Relaxed structures: PdNi2Ge2

Films of PdNi2Ge2 with (010) faces were cut to different thicknesses. Each has the bulk's composition, and bare surfaces. Indices refer to the conventional cell of the ordered crystal (Pm). The in-plane lattice was held at the bulk's, and all atoms relaxed.

PdNi2Ge2 (Pm), relaxed in PBEsol:
{"group": "Pm", "cell": {"a": 5.256, "b": 3.679, "c": 6.846, "beta": 95.48}, "sites": [["Ge", "1a", 0.2331, 0, 0.4268], ["Ge", "1a", 0.7848, 0, 0.6699], ["Ge", "1b", 0.1766, 0.5, 0.8163], ["Ge", "1b", 0.7755, 0.5, 0.1329], ["Ni", "1a", 0.0043, 0, 0.9978], ["Ni", "1a", 0.6674, 0, 0.3256], ["Ni", "1b", 0.4758, 0.5, 0.5829], ["Ni", "1b", 0.9556, 0.5, 0.4883], ["Pd", "1a", 0.5, 0, 0.928], ["Pd", "1b", 0.2923, 0.5, 0.194]]}

PdNi2Ge2 (Pm), relaxed in r2SCAN+rVV10:
{"group": "Pm", "cell": {"a": 5.266, "b": 3.666, "c": 6.882, "beta": 95.26}, "sites": [["Ge", "1a", 0.2345, 0, 0.4266], ["Ge", "1a", 0.7842, 0, 0.6698], ["Ge", "1b", 0.1769, 0.5, 0.8154], ["Ge", "1b", 0.7763, 0.5, 0.1357], ["Ni", "1a", 0.0031, 0, 0.9936], ["Ni", "1a", 0.6674, 0, 0.3272], ["Ni", "1b", 0.4749, 0.5, 0.5823], ["Ni", "1b", 0.9574, 0.5, 0.4894], ["Pd", "1a", 0.5012, 0, 0.9294], ["Pd", "1b", 0.2896, 0.5, 0.1931]]}

The (010) surface of PdNi2Ge2 (Pm), 5.5 Å film, relaxed in r2SCAN:
15
Lattice="6.9146 0.0181 0 -0.4934 5.2637 0 0 0 16.679" pbc="T T F"
Ge 2.24 0.887 6.196
Ni 2.086 3.562 6.518
Ge 4.352 4.135 6.568
Pd 6.355 2.698 6.651
Ni 6.894 0.057 6.754
Ge 5.486 1.072 8.34
Pd 1.38 1.645 8.34
Ni 3.774 2.639 8.34
Ge 0.704 4.099 8.34
Ni 2.936 5.165 8.34
Ni 6.894 0.057 9.925
Pd 6.355 2.698 10.028
Ge 4.352 4.135 10.111
Ni 2.086 3.562 10.161
Ge 2.24 0.887 10.483

The (010) surface of PdNi2Ge2 (Pm), 5.5 Å film, relaxed in PBEsol:
15
Lattice="6.8458 -0.0002 0 -0.5023 5.232 0 0 0 16.679" pbc="T T F"
Ge 2.26 0.971 6.197
Ni 2.036 3.515 6.53
Pd 6.284 2.65 6.622
Ge 4.292 4.086 6.575
Ni -0.001 0.024 6.697
Ge 5.467 1.041 8.34
Pd 1.313 1.606 8.34
Ni 3.709 2.572 8.34
Ge 0.647 4.07 8.34
Ni 2.888 5.13 8.34
Ni -0.001 0.024 9.982
Pd 6.284 2.65 10.057
Ni 2.036 3.515 10.149
Ge 4.292 4.086 10.104
Ge 2.26 0.971 10.482

The (010) surface of PdNi2Ge2 (Pm), 5.5 Å film, relaxed in r2SCAN+rVV10:
15
Lattice="6.8815 0.0145 0 -0.4937 5.243 0 0 0 16.679" pbc="T T F"
Ge 2.236 0.948 6.184
Ni 2.069 3.53 6.518
Pd 6.323 2.673 6.639
Ge 4.324 4.113 6.572
Ni 6.874 0.041 6.734
Ge 5.477 1.054 8.34
Pd 1.352 1.624 8.34
Ni 3.749 2.608 8.34
Ge 0.694 4.077 8.34
Ni 2.916 5.143 8.34
Ni 6.874 0.041 9.945
Pd 6.323 2.673 10.04
Ge 4.324 4.113 10.108
Ni 2.069 3.53 10.161
Ge 2.236 0.948 10.495

The (010) surface of PdNi2Ge2 (Pm), 9.2 Å film, relaxed in r2SCAN:
25
Lattice="6.9146 0.0181 0 -0.4934 5.2637 0 0 0 20.3581" pbc="T T F"
Ge 2.219 1.083 6.317
Pd 6.398 2.693 6.637
Ni 2.108 3.488 6.582
Ge 4.372 4.115 6.565
Ni 0.038 0.029 6.662
Ge 5.533 0.994 8.255
Ni 3.745 2.513 8.272
Ni 2.924 5.1 8.31
Ge 0.618 4.112 8.355
Pd 1.215 1.554 8.54
Ge 3.015 1.272 10.179
Pd 6.106 2.643 10.179
Ni 1.954 3.55 10.179
Ge 4.203 4.141 10.179
Ni 6.259 5.27 10.179
Pd 1.215 1.554 11.818
Ge 0.618 4.112 12.003
Ni 2.924 5.1 12.048
Ge 5.533 0.994 12.103
Ni 3.745 2.513 12.086
Ni 0.038 0.029 13.696
Pd 6.398 2.693 13.721
Ni 2.108 3.488 13.776
Ge 4.372 4.115 13.793
Ge 2.219 1.083 14.041

The (010) surface of PdNi2Ge2 (Pm), 9.2 Å film, relaxed in PBEsol:
25
Lattice="6.8458 -0.0002 0 -0.5023 5.232 0 0 0 20.3581" pbc="T T F"
Ge 2.24 1.074 6.321
Ge 4.308 4.089 6.535
Ni 0.062 0.023 6.632
Pd 6.307 2.651 6.633
Ni 2.032 3.489 6.575
Ni 3.7 2.484 8.24
Ge 5.489 0.961 8.251
Ni 2.88 5.048 8.321
Ge 0.565 4.082 8.368
Pd 1.204 1.548 8.524
Ge 2.994 1.263 10.179
Pd 6.039 2.595 10.179
Ni 1.917 3.518 10.179
Ge 4.159 4.099 10.179
Ni 6.216 5.225 10.179
Pd 1.204 1.548 11.834
Ge 0.565 4.082 11.99
Ni 2.88 5.048 12.037
Ge 5.489 0.961 12.107
Ni 3.7 2.484 12.119
Ni 0.062 0.023 13.726
Pd 6.307 2.651 13.725
Ni 2.032 3.489 13.783
Ge 4.308 4.089 13.823
Ge 2.24 1.074 14.037

The (010) surface of PdNi2Ge2 (Pm), 9.2 Å film, relaxed in r2SCAN+rVV10:
25
Lattice="6.8815 0.0145 0 -0.4937 5.243 0 0 0 20.3581" pbc="T T F"
Ge 2.227 1.076 6.325
Pd 6.357 2.675 6.642
Ni 2.081 3.484 6.583
Ge 4.345 4.105 6.557
Ni 0.047 0.029 6.657
Ge 5.509 0.98 8.259
Ni 3.726 2.501 8.264
Ni 2.906 5.074 8.319
Ge 0.602 4.094 8.362
Pd 1.21 1.548 8.54
Ge 3.006 1.27 10.179
Pd 6.075 2.624 10.179
Ni 1.938 3.534 10.179
Ge 4.182 4.121 10.179
Ni 6.236 5.245 10.179
Pd 1.21 1.548 11.818
Ge 0.602 4.094 11.996
Ni 2.906 5.074 12.039
Ge 5.509 0.98 12.1
Ni 3.726 2.501 12.094
Ni 0.047 0.029 13.701
Pd 6.357 2.675 13.716
Ni 2.081 3.484 13.775
Ge 4.345 4.105 13.801
Ge 2.227 1.076 14.033

The (010) surface of PdNi2Ge2 (Pm), 12.9 Å film, relaxed in r2SCAN:
35
Lattice="6.9146 0.0181 0 -0.4934 5.2637 0 0 0 24.0371" pbc="T T F"
Ge 2.198 1.078 6.284
Pd 6.379 2.696 6.625
Ni 2.098 3.485 6.561
Ge 4.356 4.105 6.591
Ni 0.011 0.029 6.694
Ge 5.525 1.027 8.286
Ni 3.732 2.511 8.307
Ge 0.648 4.097 8.346
Ni 2.915 5.113 8.312
Pd 1.208 1.573 8.502
Ge 4.239 4.13 10.113
Ni 6.812 0.022 10.151
Ge 2.909 1.246 10.203
Ni 1.955 3.53 10.21
Pd 6.176 2.651 10.263
Ge 5.567 0.911 12.019
Pd 1.228 1.497 12.019
Ni 3.82 2.529 12.019
Ge 0.55 4.116 12.019
Ni 2.94 5.04 12.019
Ge 2.909 1.246 13.834
Pd 6.176 2.651 13.774
Ni 1.955 3.53 13.827
Ni 6.812 0.022 13.886
Ge 4.239 4.13 13.924
Pd 1.208 1.573 15.535
Ni 3.732 2.511 15.73
Ge 0.648 4.097 15.691
Ni 2.915 5.113 15.725
Ge 5.525 1.027 15.751
Ni 0.011 0.029 17.343
Pd 6.379 2.696 17.412
Ge 4.356 4.105 17.446
Ni 2.098 3.485 17.476
Ge 2.198 1.078 17.754

The (010) surface of PdNi2Ge2 (Pm), 12.9 Å film, relaxed in PBEsol:
35
Lattice="6.8458 -0.0002 0 -0.5023 5.232 0 0 0 24.0371" pbc="T T F"
Ge 2.215 1.072 6.287
Ni 2.021 3.496 6.547
Pd 6.29 2.656 6.618
Ge 4.292 4.081 6.563
Ni 0.029 0.026 6.659
Ge 5.48 1 8.285
Ni 3.678 2.482 8.263
Ni 2.871 5.062 8.318
Ge 0.591 4.068 8.355
Pd 1.191 1.563 8.487
Ge 4.194 4.089 10.106
Ni 6.783 0.009 10.162
Ge 2.887 1.226 10.196
Ni 1.92 3.497 10.201
Pd 6.107 2.606 10.257
Ge 5.513 0.879 12.019
Pd 1.224 1.501 12.019
Ni 3.788 2.51 12.019
Ge 0.525 4.079 12.019
Ni 2.889 4.986 12.019
Ge 2.887 1.226 13.842
Pd 6.107 2.606 13.78
Ni 1.92 3.497 13.836
Ni 6.783 0.009 13.875
Ge 4.194 4.089 13.931
Pd 1.191 1.563 15.55
Ge 0.591 4.068 15.682
Ni 2.871 5.062 15.719
Ge 5.48 1 15.752
Ni 3.678 2.482 15.774
Ni 0.029 0.026 17.378
Pd 6.29 2.656 17.419
Ni 2.021 3.496 17.49
Ge 4.292 4.081 17.474
Ge 2.215 1.072 17.75

The (010) surface of PdNi2Ge2 (Pm), 12.9 Å film, relaxed in r2SCAN+rVV10:
35
Lattice="6.8815 0.0145 0 -0.4937 5.243 0 0 0 24.0371" pbc="T T F"
Ge 2.204 1.072 6.295
Pd 6.34 2.678 6.633
Ni 2.072 3.484 6.565
Ge 4.329 4.095 6.589
Ni 0.018 0.029 6.693
Ge 5.501 1.015 8.295
Ni 3.711 2.499 8.302
Ni 2.897 5.088 8.324
Ge 0.632 4.079 8.357
Pd 1.201 1.567 8.506
Ge 4.218 4.112 10.117
Ni 6.792 0.018 10.158
Ge 2.898 1.239 10.205
Ni 1.942 3.514 10.213
Pd 6.144 2.633 10.265
Ge 5.54 0.897 12.019
Pd 1.223 1.496 12.019
Ni 3.805 2.519 12.019
Ge 0.543 4.098 12.019
Ni 2.92 5.014 12.019
Ge 2.898 1.239 13.832
Pd 6.144 2.633 13.772
Ni 1.942 3.514 13.824
Ni 6.792 0.018 13.879
Ge 4.218 4.112 13.92
Pd 1.201 1.567 15.531
Ge 5.501 1.015 15.742
Ni 3.711 2.499 15.735
Ge 0.632 4.079 15.68
Ni 2.897 5.088 15.713
Ni 0.018 0.029 17.344
Pd 6.34 2.678 17.404
Ge 4.329 4.095 17.448
Ni 2.072 3.484 17.472
Ge 2.204 1.072 17.742
